Relaxed structures: C24H12

Hydrostatic pressure was applied to C24H12. The atoms and the lattice relaxed at each pressure.

C24H12 (P21/c), relaxed in r2SCAN+D3(BJ)-ATM (our DFT code):
{"group": "P2_1/c", "cell": {"a": 9.938, "b": 4.66, "c": 15.885, "beta": 110.34}, "sites": [["C", "4e", 0.0197, 0.7055, 0.4395], ["C", "4e", 0.0393, 0.5877, 0.8795], ["C", "4e", 0.0832, 0.5349, 0.1858], ["C", "4e", 0.121, 0.1245, 0.0665], ["C", "4e", 0.1408, 0.5805, 0.5058], ["C", "4e", 0.1807, 0.5131, 0.8859], ["C", "4e", 0.2188, 0.0457, 0.6922], ["C", "4e", 0.2417, 0.2481, 0.1331], ["C", "4e", 0.2811, 0.6604, 0.5113], ["C", "4e", 0.2972, 0.6367, 0.9491], ["C", "4e", 0.3808, 0.1623, 0.1377], ["C", "4e", 0.4, 0.5351, 0.579], ["H", "4e", 0.0677, 0.6942, 0.2312], ["H", "4e", 0.1948, 0.1443, 0.3393], ["H", "4e", 0.3111, 0.5506, 0.2427], ["H", "4e", 0.4046, 0.58, 0.9523], ["H", "4e", 0.4724, 0.2401, 0.6886], ["H", "4e", 0.4926, 0.0968, 0.9169]]}

C24H12 (P21/c), relaxed in HSE06+D3(BJ) (our DFT code):
{"group": "P2_1/c", "cell": {"a": 9.904, "b": 4.66, "c": 15.81, "beta": 110.5}, "sites": [["C", "4e", 0.0195, 0.705, 0.4392], ["C", "4e", 0.0387, 0.5894, 0.879], ["C", "4e", 0.0842, 0.5324, 0.1867], ["C", "4e", 0.1215, 0.1237, 0.0669], ["C", "4e", 0.141, 0.5808, 0.5059], ["C", "4e", 0.1805, 0.5145, 0.8855], ["C", "4e", 0.2198, 0.0481, 0.6931], ["C", "4e", 0.2424, 0.2462, 0.1337], ["C", "4e", 0.2813, 0.6607, 0.5115], ["C", "4e", 0.2972, 0.637, 0.949], ["C", "4e", 0.3818, 0.1602, 0.1385], ["C", "4e", 0.4007, 0.5362, 0.5796], ["H", "4e", 0.069, 0.6912, 0.2324], ["H", "4e", 0.1945, 0.1422, 0.3386], ["H", "4e", 0.3125, 0.5481, 0.2439], ["H", "4e", 0.4048, 0.5802, 0.9522], ["H", "4e", 0.4739, 0.2429, 0.6898], ["H", "4e", 0.4916, 0.0981, 0.916]]}

C24H12 (P21/c), at 1 GPa, relaxed in r2SCAN+D3(BJ) (our DFT code) (doubtful: two programs disagree under rVV10):
{"group": "P2_1/c", "cell": {"a": 9.727, "b": 4.541, "c": 15.387, "beta": 110.12}, "sites": [["C", "4e", 0.0209, 0.7137, 0.4388], ["C", "4e", 0.0417, 0.5699, 0.8784], ["C", "4e", 0.0826, 0.5599, 0.1877], ["C", "4e", 0.1228, 0.1305, 0.0679], ["C", "4e", 0.1439, 0.5825, 0.5064], ["C", "4e", 0.1861, 0.0046, 0.3846], ["C", "4e", 0.2211, 0.0245, 0.6955], ["C", "4e", 0.2453, 0.2404, 0.6361], ["C", "4e", 0.2873, 0.6638, 0.5122], ["C", "4e", 0.3043, 0.6272, 0.9483], ["C", "4e", 0.3875, 0.1706, 0.1415], ["C", "4e", 0.408, 0.534, 0.5818], ["H", "4e", 0.066, 0.7273, 0.233], ["H", "4e", 0.2009, 0.1675, 0.3372], ["H", "4e", 0.3146, 0.5769, 0.2471], ["H", "4e", 0.4136, 0.5728, 0.9505], ["H", "4e", 0.4801, 0.2265, 0.6937], ["H", "4e", 0.4822, 0.0973, 0.9135]]}

C24H12 (P21/c), at 1 GPa, relaxed in rVV10 (our DFT code) (doubtful: two programs disagree under rVV10):
{"group": "P2_1/c", "cell": {"a": 9.759, "b": 4.542, "c": 15.477, "beta": 110.28}, "sites": [["C", "4e", 0.0204, 0.7142, 0.4384], ["C", "4e", 0.0407, 0.5686, 0.8777], ["C", "4e", 0.0845, 0.5602, 0.1889], ["C", "4e", 0.1237, 0.1292, 0.0684], ["C", "4e", 0.1443, 0.5841, 0.5065], ["C", "4e", 0.1854, 0.0074, 0.384], ["C", "4e", 0.2234, 0.0264, 0.6968], ["C", "4e", 0.247, 0.2429, 0.6371], ["C", "4e", 0.288, 0.6669, 0.5124], ["C", "4e", 0.3045, 0.624, 0.9481], ["C", "4e", 0.3895, 0.1664, 0.1427], ["C", "4e", 0.4095, 0.5383, 0.5825], ["H", "4e", 0.0685, 0.7281, 0.2345], ["H", "4e", 0.2002, 0.1708, 0.3363], ["H", "4e", 0.3174, 0.5743, 0.2488], ["H", "4e", 0.4141, 0.5685, 0.9502], ["H", "4e", 0.4803, 0.1025, 0.9127], ["H", "4e", 0.4828, 0.2319, 0.6953]]}

C24H12 (P21/c), at 1 GPa, relaxed in r2SCAN+D3(BJ)-ATM (our DFT code):
{"group": "P2_1/c", "cell": {"a": 9.755, "b": 4.558, "c": 15.435, "beta": 110.16}, "sites": [["C", "4e", 0.0209, 0.7127, 0.439], ["C", "4e", 0.0415, 0.572, 0.8786], ["C", "4e", 0.0824, 0.5574, 0.1874], ["C", "4e", 0.1225, 0.1302, 0.0677], ["C", "4e", 0.1435, 0.5819, 0.5064], ["C", "4e", 0.1856, 0.0023, 0.385], ["C", "4e", 0.2206, 0.0262, 0.695], ["C", "4e", 0.2447, 0.2411, 0.6357], ["C", "4e", 0.2865, 0.6628, 0.5122], ["C", "4e", 0.3036, 0.6288, 0.9486], ["C", "4e", 0.3865, 0.1705, 0.1411], ["C", "4e", 0.407, 0.5333, 0.5816], ["H", "4e", 0.0658, 0.7239, 0.2326], ["H", "4e", 0.2005, 0.1647, 0.3376], ["H", "4e", 0.3138, 0.575, 0.2464], ["H", "4e", 0.4126, 0.5742, 0.951], ["H", "4e", 0.4789, 0.2271, 0.6932], ["H", "4e", 0.4835, 0.0963, 0.9137]]}

C24H12 (P21/c), at 1 GPa, relaxed in HSE06+D3(BJ) (our DFT code):
{"group": "P2_1/c", "cell": {"a": 9.724, "b": 4.554, "c": 15.384, "beta": 110.27}, "sites": [["C", "4e", 0.0207, 0.7122, 0.4387], ["C", "4e", 0.0411, 0.5739, 0.8782], ["C", "4e", 0.0833, 0.5543, 0.1883], ["C", "4e", 0.123, 0.1292, 0.0681], ["C", "4e", 0.1437, 0.5823, 0.5064], ["C", "4e", 0.1853, 0.0009, 0.3846], ["C", "4e", 0.2214, 0.0292, 0.6958], ["C", "4e", 0.2452, 0.2431, 0.6362], ["C", "4e", 0.2865, 0.6633, 0.5123], ["C", "4e", 0.3034, 0.6289, 0.9485], ["C", "4e", 0.3872, 0.1684, 0.1416], ["C", "4e", 0.4074, 0.5345, 0.582], ["H", "4e", 0.067, 0.7198, 0.234], ["H", "4e", 0.2001, 0.1625, 0.3369], ["H", "4e", 0.3149, 0.5715, 0.2476], ["H", "4e", 0.4128, 0.5741, 0.9508], ["H", "4e", 0.4801, 0.2301, 0.6939], ["H", "4e", 0.4828, 0.0977, 0.9133]]}

C24H12 (P21/c), at 2 GPa, relaxed in rVV10 (VASP) (doubtful: two programs disagree under rVV10):
{"group": "P2_1/c", "cell": {"a": 9.644, "b": 4.499, "c": 15.045, "beta": 110.1}, "sites": [["C", "4e", 0.0216, 0.7198, 0.4382], ["C", "4e", 0.0429, 0.5558, 0.8776], ["C", "4e", 0.0829, 0.5793, 0.1894], ["C", "4e", 0.1244, 0.1344, 0.0694], ["C", "4e", 0.1462, 0.5841, 0.507], ["C", "4e", 0.1893, 0.0192, 0.3838], ["C", "4e", 0.2236, 0.0093, 0.6988], ["C", "4e", 0.2485, 0.2329, 0.6392], ["C", "4e", 0.2918, 0.6669, 0.5133], ["C", "4e", 0.3091, 0.6195, 0.948], ["C", "4e", 0.3928, 0.175, 0.1457], ["C", "4e", 0.414, 0.5348, 0.5849], ["H", "4e", 0.0658, 0.7465, 0.7344], ["H", "4e", 0.2047, 0.1865, 0.3356], ["H", "4e", 0.3178, 0.5961, 0.2516], ["H", "4e", 0.4196, 0.5666, 0.9492], ["H", "4e", 0.4744, 0.0999, 0.9097], ["H", "4e", 0.4863, 0.2196, 0.6994]]}

C24H12 (P21/c), at 2 GPa, relaxed in r2SCAN+D3(BJ)-ATM (our DFT code):
{"group": "P2_1/c", "cell": {"a": 9.645, "b": 4.499, "c": 15.113, "beta": 110.0}, "sites": [["C", "4e", 0.0216, 0.7176, 0.4386], ["C", "4e", 0.043, 0.561, 0.8783], ["C", "4e", 0.0817, 0.573, 0.1881], ["C", "4e", 0.1234, 0.1339, 0.0685], ["C", "4e", 0.1452, 0.5829, 0.5067], ["C", "4e", 0.1885, 0.0131, 0.3844], ["C", "4e", 0.2215, 0.0131, 0.6968], ["C", "4e", 0.2464, 0.2339, 0.6374], ["C", "4e", 0.2898, 0.6645, 0.5128], ["C", "4e", 0.3073, 0.6235, 0.9482], ["C", "4e", 0.3898, 0.1758, 0.1435], ["C", "4e", 0.411, 0.5324, 0.5833], ["H", "4e", 0.0645, 0.7449, 0.233], ["H", "4e", 0.2038, 0.1789, 0.3366], ["H", "4e", 0.3152, 0.5915, 0.2488], ["H", "4e", 0.4173, 0.5705, 0.9498], ["H", "4e", 0.4782, 0.0964, 0.9116], ["H", "4e", 0.4826, 0.2189, 0.6963]]}

C24H12 (P21/c), at 2 GPa, relaxed in HSE06+D3(BJ) (our DFT code):
{"group": "P2_1/c", "cell": {"a": 9.617, "b": 4.494, "c": 15.053, "beta": 110.1}, "sites": [["C", "4e", 0.0215, 0.7175, 0.4384], ["C", "4e", 0.0426, 0.5622, 0.8779], ["C", "4e", 0.0825, 0.5708, 0.189], ["C", "4e", 0.1238, 0.1333, 0.0689], ["C", "4e", 0.1454, 0.5832, 0.5068], ["C", "4e", 0.1883, 0.0125, 0.3842], ["C", "4e", 0.2221, 0.0152, 0.6976], ["C", "4e", 0.2468, 0.2355, 0.6379], ["C", "4e", 0.2897, 0.6649, 0.5129], ["C", "4e", 0.3071, 0.6232, 0.9482], ["C", "4e", 0.3904, 0.1741, 0.1441], ["C", "4e", 0.4113, 0.5333, 0.5838], ["H", "4e", 0.0655, 0.7418, 0.2343], ["H", "4e", 0.2035, 0.1778, 0.3361], ["H", "4e", 0.316, 0.589, 0.25], ["H", "4e", 0.4174, 0.57, 0.9498], ["H", "4e", 0.4777, 0.0976, 0.9111], ["H", "4e", 0.4836, 0.2214, 0.6972]]}

C24H12 (P21/c), at 3 GPa, relaxed in r2SCAN+D3(BJ) (our DFT code):
{"group": "P2_1/c", "cell": {"a": 9.541, "b": 4.452, "c": 14.799, "beta": 109.77}, "sites": [["C", "4e", 0.0224, 0.7221, 0.4383], ["C", "4e", 0.0443, 0.5508, 0.878], ["C", "4e", 0.0811, 0.5876, 0.1887], ["C", "4e", 0.1242, 0.1373, 0.0692], ["C", "4e", 0.1467, 0.5838, 0.507], ["C", "4e", 0.1912, 0.0233, 0.3839], ["C", "4e", 0.2223, 0.001, 0.6984], ["C", "4e", 0.2479, 0.2276, 0.639], ["C", "4e", 0.2927, 0.6663, 0.5132], ["C", "4e", 0.3106, 0.6183, 0.9477], ["C", "4e", 0.3927, 0.1801, 0.1456], ["C", "4e", 0.4147, 0.5321, 0.5849], ["H", "4e", 0.0631, 0.7352, 0.7331], ["H", "4e", 0.2069, 0.1923, 0.3356], ["H", "4e", 0.3162, 0.6066, 0.251], ["H", "4e", 0.4214, 0.5669, 0.9483], ["H", "4e", 0.4733, 0.0972, 0.9097], ["H", "4e", 0.4858, 0.2119, 0.6992]]}

C24H12 (P21/c), at 3 GPa, relaxed in rVV10 (our DFT code):
{"group": "P2_1/c", "cell": {"a": 9.582, "b": 4.479, "c": 14.835, "beta": 109.9}, "sites": [["C", "4e", 0.0221, 0.7223, 0.4381], ["C", "4e", 0.044, 0.5499, 0.8777], ["C", "4e", 0.082, 0.5881, 0.1893], ["C", "4e", 0.1246, 0.1367, 0.0697], ["C", "4e", 0.147, 0.5842, 0.5072], ["C", "4e", 0.1911, 0.0247, 0.3837], ["C", "4e", 0.2235, 0.0017, 0.6995], ["C", "4e", 0.2489, 0.2287, 0.64], ["C", "4e", 0.2933, 0.6672, 0.5135], ["C", "4e", 0.311, 0.6173, 0.9477], ["C", "4e", 0.3939, 0.1781, 0.1469], ["C", "4e", 0.4158, 0.5338, 0.5858], ["H", "4e", 0.0644, 0.7342, 0.7338], ["H", "4e", 0.2068, 0.194, 0.3353], ["H", "4e", 0.3177, 0.6062, 0.2525], ["H", "4e", 0.422, 0.5656, 0.9483], ["H", "4e", 0.472, 0.0996, 0.9085], ["H", "4e", 0.4876, 0.2151, 0.701]]}

C24H12 (P21/c), at 3 GPa, relaxed in r2SCAN+D3(BJ)-ATM (our DFT code):
{"group": "P2_1/c", "cell": {"a": 9.56, "b": 4.459, "c": 14.852, "beta": 109.81}, "sites": [["C", "4e", 0.0223, 0.7214, 0.4384], ["C", "4e", 0.0442, 0.5524, 0.8782], ["C", "4e", 0.0811, 0.5855, 0.1885], ["C", "4e", 0.124, 0.1369, 0.0691], ["C", "4e", 0.1464, 0.5835, 0.507], ["C", "4e", 0.1908, 0.0217, 0.3841], ["C", "4e", 0.222, 0.0026, 0.698], ["C", "4e", 0.2475, 0.2283, 0.6387], ["C", "4e", 0.2922, 0.6658, 0.5131], ["C", "4e", 0.3101, 0.6193, 0.9478], ["C", "4e", 0.392, 0.1798, 0.1452], ["C", "4e", 0.414, 0.5318, 0.5846], ["H", "4e", 0.0632, 0.7382, 0.7329], ["H", "4e", 0.2064, 0.1902, 0.3359], ["H", "4e", 0.3158, 0.6046, 0.2506], ["H", "4e", 0.4207, 0.5677, 0.9487], ["H", "4e", 0.4743, 0.0967, 0.91], ["H", "4e", 0.4851, 0.2126, 0.6987]]}

C24H12 (P21/c), at 3 GPa, relaxed in HSE06+D3(BJ) (our DFT code):
{"group": "P2_1/c", "cell": {"a": 9.53, "b": 4.456, "c": 14.782, "beta": 109.89}, "sites": [["C", "4e", 0.0221, 0.7215, 0.4382], ["C", "4e", 0.0438, 0.5532, 0.8778], ["C", "4e", 0.0818, 0.5836, 0.1893], ["C", "4e", 0.1244, 0.1364, 0.0694], ["C", "4e", 0.1466, 0.5839, 0.507], ["C", "4e", 0.1907, 0.0215, 0.3839], ["C", "4e", 0.2226, 0.0045, 0.6988], ["C", "4e", 0.2479, 0.2296, 0.6392], ["C", "4e", 0.2922, 0.6663, 0.5133], ["C", "4e", 0.31, 0.6187, 0.9478], ["C", "4e", 0.3927, 0.1784, 0.1457], ["C", "4e", 0.4144, 0.5325, 0.585], ["H", "4e", 0.0642, 0.7411, 0.7343], ["H", "4e", 0.2062, 0.1896, 0.3354], ["H", "4e", 0.3167, 0.6024, 0.2517], ["H", "4e", 0.4209, 0.567, 0.9487], ["H", "4e", 0.4737, 0.0976, 0.9095], ["H", "4e", 0.4861, 0.2147, 0.6996]]}
